Relaxed structures from a DFT study of interstitial Zn in La2O3 (P-3m1)

They can include metastable forms and reference structures, such as a clean host or a free molecule. Learned potentials proposed many of the starting structures, and made any amorphous part.

A periodic cell (La24O36Zn, charge -2, net moment 2 μB), relaxed in DD-RSH-CAM:
61
Lattice="7.8705 0 -6.1266 -3.9353 6.8161 -6.1266 3.9353 6.8161 6.1266" pbc="T T T"
O 3.269 5.972 -9.025
O 3.824 9.149 -8.366
O 5.863 5.657 -8.005
La 2.023 7.835 -7.829
La 5.761 8.029 -7.541
La 3.779 4.662 -7.258
O 1.608 5.694 -6.768
O 7.721 0.31 -6.192
O 5.464 10.114 -6.195
O 5.877 3.395 -6.066
Zn -0.068 6.777 -6.13
O 7.903 6.86 -5.99
O 4.076 7.014 -5.993
O 7.845 11.244 -5.125
La 5.897 12.542 -4.775
La 3.825 2.26 -4.553
La 7.809 2.279 -4.614
La 5.884 5.729 -4.567
La 7.856 9.005 -4.644
La 3.877 9.089 -4.606
La 1.912 5.705 -4.375
La -0.091 9.185 -4.381
La -2.249 5.682 -4.215
O 5.766 1.147 -4.053
O 3.894 4.58 -4.03
O 7.844 4.59 -3.948
O 5.935 7.972 -3.93
O -0.097 4.599 -3.784
O -2.032 7.977 -3.79
O 1.863 7.976 -3.784
O 4.028 11.431 -3.843
O -0.109 2.357 -2.158
O 3.902 2.358 -2.203
O 5.822 5.678 -2.186
O 3.941 8.974 -2.239
O 7.829 9.368 -2.248
O 1.838 12.409 -2.168
O 9.774 5.731 -2.054
O 1.977 5.618 -1.971
O -0.067 9.166 -1.954
La 1.812 1.187 -1.53
La 7.796 4.546 -1.495
La 5.913 7.973 -1.501
La 9.758 8.078 -1.481
La 3.77 11.168 -1.491
La 3.955 4.5 -1.422
La -0.048 4.551 -1.392
La 1.967 7.94 -1.415
La -0.067 11.443 -1.396
O 2.275 9.91 -0.067
O 7.759 6.887 -0.031
O 1.895 3.348 0.092
O 5.915 3.606 0.114
O 3.929 6.832 0.086
O 5.867 9.833 0.083
La 1.925 5.722 1.586
La 5.877 5.681 1.586
La 3.911 9.11 1.551
O 3.854 4.611 2.2
O 5.828 7.916 2.287
O 1.916 7.956 2.256

A periodic cell (La24O36Zn, charge -3, net moment 1 μB), relaxed in DD-RSH-CAM:
61
Lattice="7.8705 0 -6.1266 -3.9353 6.8161 -6.1266 3.9353 6.8161 6.1266" pbc="T T T"
O 3.872 9.064 -8.416
O 2.041 5.757 -8.255
O 5.668 5.783 -8.228
La 1.961 7.993 -7.678
La 5.794 8.005 -7.684
La 3.836 4.792 -7.021
O 3.752 7.015 -6.169
O 5.559 10.01 -6.22
O 0.039 6.892 -6.051
O 1.944 10.187 -6.149
O 6.317 3.583 -6.004
O 1.658 3.712 -5.982
O 7.844 11.394 -5.301
La 7.883 8.914 -5.149
La 7.901 2.265 -4.673
La 3.959 2.179 -4.645
La 6.115 5.58 -4.565
La 3.996 9.019 -4.601
La 0.013 9.054 -4.594
La -2.081 5.632 -4.524
La 1.824 5.722 -4.539
La 5.857 12.331 -4.542
O 3.949 4.556 -4.233
O 5.901 1.054 -4.052
O 5.922 7.8 -4.143
O 8.051 4.522 -3.88
O -0.125 4.669 -3.896
O -1.931 7.933 -3.917
O 1.949 7.974 -3.851
O 3.911 11.261 -3.865
Zn 8.069 9.805 -2.735
O 0.085 2.316 -2.275
O 3.949 2.306 -2.205
O 1.973 5.61 -2.184
O 5.952 5.601 -2.223
O 4.048 8.935 -2.188
O 2.032 12.528 -2.165
O 9.987 5.687 -2.149
O 0.017 9.07 -1.976
La 6.022 7.908 -1.66
La 3.968 4.545 -1.558
La 9.98 7.955 -1.575
La 1.984 1.164 -1.542
La 7.968 4.514 -1.498
La -0.148 4.57 -1.541
La 2.103 7.9 -1.503
La 4.006 11.269 -1.512
La 0.126 11.397 -1.514
O 7.938 9.063 -0.807
O 0.126 0.401 -0.166
O 4.019 6.606 -0.154
O 2.285 10.063 -0.187
O 2.086 3.338 0.029
O 0.001 6.635 -0.044
O 7.926 6.342 0.135
La 2.077 5.591 1.491
La 5.97 5.631 1.473
La 3.91 9.183 1.495
O 2.089 7.804 1.87
O 5.915 7.925 2.055
O 4.022 4.473 2.153

A periodic cell (La24O36Zn, charge -4), relaxed in DD-RSH-CAM:
61
Lattice="7.8705 0 -6.1266 -3.9353 6.8161 -6.1266 3.9353 6.8161 6.1266" pbc="T T T"
O 4.212 9.145 -8.373
O 5.963 5.671 -8.29
O 2.18 5.592 -8.188
La 2.447 7.818 -7.719
La 6.061 7.911 -7.668
La 4.108 4.478 -7.528
O 4.248 7.024 -6.225
O 6.011 3.463 -6.139
O 7.825 6.992 -6.05
O 6.094 10.145 -6.045
O -0.084 6.351 -5.919
O 2.496 10.321 -5.936
La 0.034 9.043 -4.736
La 7.885 2.446 -4.595
La 1.768 5.543 -4.579
La -1.987 5.638 -4.615
La 5.912 5.763 -4.555
La 4.008 9.074 -4.58
La 5.991 12.439 -4.552
La 3.873 2.299 -4.542
La 7.875 9.068 -4.543
O 3.906 4.776 -4.266
O 6.165 1.014 -4.154
O -1.925 7.945 -4.106
O 1.984 7.931 -4.112
O -0.14 4.376 -3.896
O 7.823 4.689 -3.882
O 5.953 7.986 -3.786
O 4.119 11.311 -3.843
O 7.927 11.285 -3.813
O 2.423 3.085 -2.71
O 0.033 9.091 -2.284
O 9.848 5.591 -2.183
O 1.722 5.85 -2.245
O 1.93 12.338 -2.231
O -0.168 2.091 -2.128
O 5.807 5.807 -2.063
O 3.919 9.102 -2.143
O 7.87 9.054 -1.971
Zn 4.119 2.201 -1.834
La 1.764 0.968 -1.6
La 3.725 4.818 -1.634
La 0.045 4.364 -1.549
La 7.751 4.551 -1.516
La 1.956 8.039 -1.539
La -0.031 11.293 -1.545
La 4.019 11.441 -1.498
La 9.755 7.792 -1.418
La 5.847 8.026 -1.384
O 3.604 6.88 -0.113
O 0.06 13.343 -0.11
O 7.967 6.621 -0.018
O 1.848 10.126 0.032
O 5.713 10.239 0.016
O 1.622 3.688 0.153
La 6.086 5.529 1.535
La 1.957 5.678 1.517
La 3.877 9.009 1.556
O 5.758 7.763 1.8
O 3.965 4.496 2.008
O 1.895 7.905 2.284

A periodic cell (La24O36Zn, charge -3, net moment 3 μB), relaxed in DD-RSH-CAM:
61
Lattice="7.8705 0 -6.1266 -3.9353 6.8161 -6.1266 3.9353 6.8161 6.1266" pbc="T T T"
O 5.596 5.634 -8.446
O 3.864 9.012 -8.387
O 2.04 5.674 -8.311
La 1.971 7.915 -7.668
La 5.798 7.888 -7.713
La 3.777 4.536 -7.123
O 7.757 6.676 -6.177
O 5.601 9.927 -6.234
O 3.821 6.89 -6.148
O 1.933 10.155 -6.106
O 6.262 3.634 -5.971
O 1.647 3.691 -6.021
O 0.03 6.848 -6.044
O 7.823 11.414 -5.259
La 7.829 8.973 -4.923
La -1.965 5.821 -4.84
La 7.861 2.28 -4.665
La 3.942 2.185 -4.573
La 3.977 9.011 -4.621
La 0.045 9.065 -4.605
La 5.845 12.375 -4.585
La 6.051 5.616 -4.541
La 1.88 5.703 -4.541
O 3.926 4.506 -4.119
O 5.874 1.054 -4.021
O 5.925 7.886 -4.023
O -1.923 7.985 -3.966
O 8.008 4.511 -3.871
O -0.073 4.69 -3.889
O 1.951 7.964 -3.882
O 3.895 11.247 -3.883
Zn 9.35 10.484 -3.059
O 0.012 2.327 -2.28
O 1.991 5.639 -2.159
O 5.897 5.562 -2.186
O 4.036 8.945 -2.208
O 3.947 2.259 -2.124
O 9.982 5.646 -2.111
O -0.004 9.023 -2.063
O 1.984 12.522 -2.106
La 1.899 1.2 -1.582
La 6.013 7.863 -1.591
La 3.944 4.527 -1.509
La 7.935 4.496 -1.5
La -0.044 4.576 -1.485
La 2.077 7.932 -1.507
La 9.832 7.955 -1.543
La 3.975 11.25 -1.548
La 0.082 11.298 -1.483
O 7.846 8.986 -0.728
O 2.257 10.061 -0.271
O 0.123 0.431 -0.112
O 4.031 6.634 -0.107
O 1.966 3.421 -0.043
O 7.894 6.298 0.147
La 5.937 5.626 1.502
La 3.878 9.198 1.477
La 2.031 5.619 1.562
O 2.028 7.838 1.919
O 5.884 7.932 2.088
O 3.984 4.47 2.151

A periodic cell (La24O36Zn, charge +1, net moment 1 μB), relaxed in HSE06:
61
Lattice="7.8705 0 -6.1266 -3.9353 6.8161 -6.1266 3.9353 6.8161 6.1266" pbc="T T T"
Zn 4.569 6.497 -9.16
O 1.999 5.569 -8.31
O 4.039 9.203 -8.218
O 5.832 5.771 -7.746
La 2.059 7.904 -7.65
La 3.882 4.402 -7.389
La 6.03 8.135 -7.375
O 5.911 3.257 -6.114
O 0.12 6.828 -6.103
O 6.119 10.327 -6.097
O 3.727 6.901 -5.94
La -1.744 5.575 -5.207
La 5.884 5.705 -4.652
La 3.975 2.208 -4.572
La 7.889 2.286 -4.597
La 1.969 5.734 -4.554
La 3.868 9.045 -4.614
La -0.033 9.065 -4.607
La 5.967 12.482 -4.627
La 7.968 9.158 -4.542
O 5.939 7.977 -4.061
O 3.944 4.52 -4.022
O -0.075 4.593 -3.963
O 7.846 4.575 -4.032
O 3.965 11.352 -4.004
O 5.911 1.122 -3.948
O -1.969 7.674 -3.943
O 1.914 7.975 -3.876
O 8.168 11.533 -3.903
O 0.027 2.325 -2.2
O 3.969 2.262 -2.166
O 5.879 5.685 -2.227
O 9.814 5.688 -2.231
O 3.958 9.039 -2.227
O -0.028 9.127 -2.198
O 7.864 9.101 -2.163
O 1.967 5.641 -2.12
O 2.024 12.481 -2.027
La 1.967 1.2 -1.562
La 4.036 11.278 -1.641
La -0.047 11.404 -1.597
La 3.964 4.519 -1.531
La -0.043 4.558 -1.538
La 7.852 4.614 -1.544
La 5.899 7.926 -1.545
La 1.963 7.955 -1.483
La 9.88 7.955 -1.498
O 5.874 3.429 0.023
O 3.988 6.833 -0.005
O 7.875 6.789 -0.01
O 0.14 7.005 0.029
O 2.043 10.138 0.007
O 5.885 10.17 -0.041
O 1.955 3.276 0.061
La 1.963 5.721 1.487
La 5.916 5.66 1.504
La 3.97 9.082 1.51
O 3.94 4.561 2.144
O 5.917 7.917 2.19
O 2.018 7.968 2.204
O 3.881 6.827 6.031

A periodic cell (La24O36Zn, charge -4), relaxed in r2SCAN:
61
Lattice="7.8705 0 -6.1266 -3.9353 6.8161 -6.1266 3.9353 6.8161 6.1266" pbc="T T T"
O 4.183 9.119 -8.364
O 5.963 5.665 -8.279
O 2.157 5.594 -8.187
La 2.376 7.834 -7.65
La 6.059 7.911 -7.668
La 4.088 4.482 -7.5
O 4.236 6.992 -6.205
O 6.019 3.449 -6.137
O 7.848 6.955 -6.06
O 6.056 10.142 -6.063
O 2.404 10.271 -5.953
O -0.068 6.443 -5.936
La 0.033 9.046 -4.781
La 3.875 2.299 -4.59
La 7.885 2.401 -4.612
La -1.989 5.644 -4.623
La 1.799 5.551 -4.586
La 5.926 5.75 -4.573
La 4.008 9.067 -4.582
La 5.975 12.454 -4.554
La 7.879 9.072 -4.546
O 3.926 4.757 -4.277
O 6.116 1.037 -4.142
O -1.932 7.938 -4.097
O 1.998 7.921 -4.109
O -0.133 4.403 -3.903
O 7.839 4.652 -3.89
O 4.093 11.312 -3.853
O 5.956 7.982 -3.791
O 7.92 11.289 -3.817
O 2.389 3.108 -2.744
O 0.036 9.094 -2.303
O 9.843 5.591 -2.178
O 1.746 5.854 -2.23
O 1.925 12.365 -2.223
O -0.17 2.107 -2.118
O 5.83 5.784 -2.066
O 3.926 9.107 -2.133
O 7.869 9.056 -1.979
Zn 4.119 2.199 -1.899
La 1.786 1.006 -1.559
La 3.745 4.781 -1.604
La 0.059 4.378 -1.539
La 7.764 4.53 -1.509
La 1.957 8.04 -1.526
La -0.032 11.298 -1.539
La 4.003 11.444 -1.488
La 9.762 7.808 -1.398
La 5.855 8.01 -1.361
O 3.649 6.884 -0.086
O 0.031 13.375 -0.075
O 7.957 6.623 -0.015
O 1.866 10.158 0.027
O 5.731 10.246 0.009
O 1.707 3.626 0.145
La 6.054 5.532 1.509
La 1.965 5.679 1.506
La 3.905 9.019 1.559
O 5.785 7.764 1.792
O 3.959 4.506 2.02
O 1.903 7.912 2.277

A periodic cell (La24O36Zn, charge +1, net moment 1 μB), relaxed in DD-RSH-CAM:
61
Lattice="7.8705 0 -6.1266 -3.9353 6.8161 -6.1266 3.9353 6.8161 6.1266" pbc="T T T"
Zn 4.607 6.475 -9.146
O 2.003 5.56 -8.314
O 4.041 9.21 -8.215
O 5.832 5.774 -7.703
La 2.064 7.896 -7.65
La 3.875 4.388 -7.384
La 6.038 8.149 -7.371
O 5.9 3.24 -6.117
O 0.121 6.823 -6.102
O 6.141 10.327 -6.099
O 3.702 6.912 -5.933
La -1.741 5.572 -5.226
La 5.88 5.704 -4.655
La 3.979 2.204 -4.568
La 7.888 2.282 -4.589
La 1.963 5.743 -4.551
La 3.857 9.041 -4.612
La -0.036 9.065 -4.606
La 5.976 12.48 -4.62
La 7.972 9.159 -4.54
O 5.933 7.974 -4.068
O 3.942 4.521 -4.028
O -0.083 4.596 -3.96
O 7.843 4.579 -4.041
O 3.965 11.354 -4.005
O 5.91 1.118 -3.945
O -1.971 7.668 -3.941
O 1.909 7.978 -3.867
O 8.181 11.538 -3.897
O 0.029 2.326 -2.203
O 3.972 2.264 -2.17
O 5.876 5.684 -2.237
O 9.808 5.687 -2.239
O 3.96 9.039 -2.235
O -0.033 9.13 -2.204
O 7.861 9.099 -2.166
O 1.963 5.638 -2.117
O 2.026 12.482 -2.012
La 4.039 11.273 -1.652
La 1.969 1.206 -1.567
La 7.847 4.621 -1.554
La 5.894 7.923 -1.552
La -0.053 11.407 -1.603
La 3.966 4.518 -1.538
La -0.046 4.555 -1.546
La 1.961 7.96 -1.483
La 9.883 7.954 -1.497
O 5.887 10.168 -0.052
O 5.868 3.438 0.028
O 3.989 6.838 -0.008
O 7.869 6.785 -0.013
O 0.152 7.034 0.032
O 2.054 10.137 0.008
O 1.954 3.261 0.061
La 1.96 5.73 1.489
La 5.916 5.662 1.504
La 3.969 9.081 1.511
O 3.936 4.569 2.144
O 5.917 7.918 2.193
O 2.023 7.97 2.211
O 3.875 6.823 6.03

A periodic cell (La24O36Zn, charge -3, atomic moments summing to 0.5 μB), relaxed in r2SCAN:
61
Lattice="7.8705 0 -6.1266 -3.9353 6.8161 -6.1266 3.9353 6.8161 6.1266" pbc="T T T"
O 5.908 5.74 -8.405
O 2.153 5.817 -8.253
O 3.949 8.971 -8.258
La 4.015 4.601 -7.681
La 5.932 7.936 -7.658
La 2.203 7.896 -7.038
O 5.888 3.776 -6.226
O 4.172 6.841 -6.151
O 7.842 6.84 -6.148
O 5.922 10.175 -6.075
O -0.046 6.402 -6
O 2.329 10.351 -5.982
O 5.931 1.147 -5.29
La 3.789 2.341 -5.142
La -1.985 5.659 -4.677
La 7.76 2.363 -4.558
La 1.802 5.56 -4.572
La 5.822 5.655 -4.608
La -0.091 9.109 -4.639
La 7.833 9.092 -4.61
La 4.017 9.179 -4.553
La 5.901 12.607 -4.555
O 1.972 7.934 -4.177
O 3.8 4.579 -4.109
O -2.036 7.983 -4.029
O -0.091 4.414 -3.884
O 7.806 4.595 -3.877
O 5.919 7.957 -3.874
O 7.835 11.335 -3.938
O 4.076 11.4 -3.903
Zn 4.466 1.758 -2.752
O 1.951 12.417 -2.27
O -0.063 2.162 -2.165
O 9.83 5.612 -2.171
O 1.887 5.675 -2.204
O 5.734 5.662 -2.192
O 0.018 9.063 -2.184
O 3.876 9.114 -2.178
O 7.841 9.078 -2.021
La 1.912 1.043 -1.564
La 3.859 4.458 -1.627
La -0.071 4.483 -1.489
La 7.769 4.516 -1.505
La 9.816 7.838 -1.515
La 1.952 7.923 -1.546
La 5.805 7.871 -1.505
La 0.01 11.342 -1.528
La 4.011 11.472 -1.538
O 3.895 2.218 -0.805
O 7.599 6.628 -0.183
O 0.259 13.367 -0.156
O 3.749 6.84 -0.128
O 5.753 10.319 -0.055
O 1.871 10.177 0.024
O 1.569 3.564 0.123
La 1.896 5.645 1.465
La 5.969 5.667 1.481
La 3.816 9.049 1.466
O 5.74 7.957 1.895
O 3.901 4.55 2.068
O 1.87 7.915 2.14
